Relaxed structures: Ca3Ga3Si

One point defect at a time was put into Ca3Ga3Si: Ca vacancy (8-fold site); Ga vacancy (next to 2 Ga). The perfect cell has 28 atoms. Its lattice was held, and the atoms relaxed.

Ca3Ga3Si (P-1), relaxed in r2SCAN:
{"group": "P-1", "cell": {"a": 4.253, "b": 5.96, "c": 14.095, "alpha": 90.35, "beta": 98.68, "gamma": 110.9}, "sites": [["Ca", "2i", 0.0075, 0.245, 0.7694], ["Ca", "2i", 0.188, 0.299, 0.0765], ["Ca", "2i", 0.3689, 0.3556, 0.3826], ["Ga", "2i", 0.1229, 0.7853, 0.4612], ["Ga", "2i", 0.2955, 0.8215, 0.7689], ["Ga", "2i", 0.477, 0.8747, 0.0772], ["Si", "2i", 0.3393, 0.0597, 0.6182]]}

Ca3Ga3Si (P-1), relaxed in PBEsol:
{"group": "P-1", "cell": {"a": 4.19, "b": 5.909, "c": 14.016, "alpha": 83.55, "beta": 81.4, "gamma": 69.23}, "sites": [["Ca", "2i", 0.0137, 0.3553, 0.6168], ["Ca", "2i", 0.1124, 0.6982, 0.0766], ["Ca", "2i", 0.2392, 0.7529, 0.768], ["Ga", "2i", 0.3408, 0.7792, 0.5383], ["Ga", "2i", 0.3971, 0.1264, 0.0775], ["Ga", "2i", 0.4756, 0.8191, 0.2311], ["Si", "2i", 0.2789, 0.0612, 0.3817]]}

A neutral Ca vacancy (8-fold site) in Ca3Ga3Si (P-1), 28-atom cell, relaxed in r2SCAN:
27
Lattice="-5.5674 2.1263 0.0063 5.5674 6.3788 -0.0063 -0.9203 -2.1263 -13.9029" pbc="T T T"
Ga -0.087 0.037 -12.888
Ga -0.181 4.24 -12.829
Ca 3.036 4.311 -12.771
Ca -2.549 2.046 -12.745
Ga -1.357 -0.128 -10.703
Ca 0.69 2.184 -10.696
Ga -1.643 4.278 -10.675
Ca -2.561 2.03 -8.669
Si -0.287 4.265 -8.553
Ca 3.028 4.319 -8.648
Si -0.169 0.007 -8.538
Ga 0.725 2.152 -7.467
Ga 0.677 6.365 -7.521
Ga -1.656 0.007 -6.418
Ga -1.709 4.24 -6.43
Ca -3.982 2.116 -5.344
Si -0.698 2.133 -5.31
Ca 1.587 4.27 -5.332
Si -0.711 6.371 -5.329
Ga 0.732 2.133 -3.213
Ca -1.605 4.27 -3.186
Ga 0.739 6.375 -3.226
Ca 3.965 6.369 -3.209
Ca -3.989 2.123 -1.096
Ga -0.791 2.121 -1.06
Ca 1.604 4.277 -1.064
Ga -0.798 6.393 -1.039

A neutral Ca vacancy (8-fold site) in Ca3Ga3Si (P-1), 28-atom cell, relaxed in PBEsol:
27
Lattice="-5.5254 2.0952 0.0079 5.5254 6.2856 -0.0079 -0.9092 -2.0952 -13.8291" pbc="T T T"
Ga -0.069 0.018 -12.819
Ga -0.164 4.201 -12.758
Ca -2.523 2.017 -12.662
Ca 2.991 4.25 -12.719
Ga -1.338 -0.175 -10.642
Ca 0.695 2.15 -10.625
Ga -1.618 4.257 -10.621
Ca -2.529 2.012 -8.625
Ca 3.007 4.245 -8.571
Si -0.16 0.002 -8.483
Si -0.264 4.205 -8.506
Ga 0.71 6.272 -7.462
Ga 0.754 2.122 -7.426
Ga -1.683 0.01 -6.387
Ga -1.725 4.175 -6.401
Ca -3.957 2.088 -5.325
Si -0.708 2.103 -5.283
Ca 1.571 4.205 -5.307
Si -0.721 6.278 -5.299
Ga 0.737 2.104 -3.2
Ca -1.61 4.205 -3.189
Ga 0.738 6.28 -3.209
Ca 3.919 6.278 -3.211
Ca -3.944 2.093 -1.104
Ga -0.789 2.095 -1.058
Ca 1.603 4.213 -1.057
Ga -0.799 6.295 -1.035

A neutral Ga vacancy (next to 2 Ga) in Ca3Ga3Si (P-1), 28-atom cell, relaxed in r2SCAN:
27
Lattice="-5.5674 2.1263 0.0063 5.5674 6.3788 -0.0063 -0.9203 -2.1263 -13.9029" pbc="T T T"
Ga -0.155 0.003 -12.87
Ca -2.534 2.137 -12.825
Ca 3.068 4.245 -12.805
Ga -0.16 4.263 -12.752
Ca -4.915 0.033 -10.679
Ga -1.719 0.017 -10.685
Ca 0.663 2.099 -10.685
Ga -1.679 4.236 -10.668
Si -0.257 0.001 -8.585
Ca -2.54 2.132 -8.575
Ca 3.027 4.247 -8.601
Si -0.246 4.258 -8.565
Ga 0.7 2.127 -7.502
Ga 0.738 6.38 -7.536
Ga -1.635 -0.01 -6.38
Ga -1.589 4.257 -6.386
Si -0.657 2.122 -5.31
Ca -3.919 2.157 -5.347
Ca 1.665 4.217 -5.343
Si -0.581 6.369 -5.342
Ga 0.831 6.386 -3.31
Ga 0.794 2.124 -3.165
Ca -1.559 4.255 -3.228
Ca 4.034 6.362 -3.236
Ca -4.037 2.012 -1.055
Ga -0.809 2.112 -1.077
Ca 1.36 4.383 -1.055

A neutral Ga vacancy (next to 2 Ga) in Ca3Ga3Si (P-1), 28-atom cell, relaxed in PBEsol:
27
Lattice="-5.5254 2.0952 0.0079 5.5254 6.2856 -0.0079 -0.9092 -2.0952 -13.8291" pbc="T T T"
Ga -0.146 0 -12.799
Ca -2.518 2.111 -12.774
Ga -0.15 4.202 -12.706
Ca 3.035 4.178 -12.75
Ca -4.859 0.031 -10.611
Ga -1.711 0.019 -10.632
Ca 0.678 2.068 -10.617
Ga -1.676 4.173 -10.617
Si -0.234 0.002 -8.541
Ca -2.513 2.099 -8.52
Si -0.221 4.194 -8.53
Ca 3.015 4.185 -8.546
Ga 0.768 6.286 -7.481
Ga 0.727 2.097 -7.45
Ga -1.659 -0.005 -6.354
Ga -1.616 4.191 -6.365
Ca -3.897 2.125 -5.319
Si -0.671 2.091 -5.272
Ca 1.643 4.159 -5.314
Si -0.613 6.278 -5.307
Ga 0.83 6.297 -3.277
Ga 0.796 2.092 -3.151
Ca -1.558 4.198 -3.209
Ca 3.987 6.266 -3.219
Ca -3.988 1.995 -1.052
Ga -0.805 2.08 -1.072
Ca 1.391 4.299 -1.056
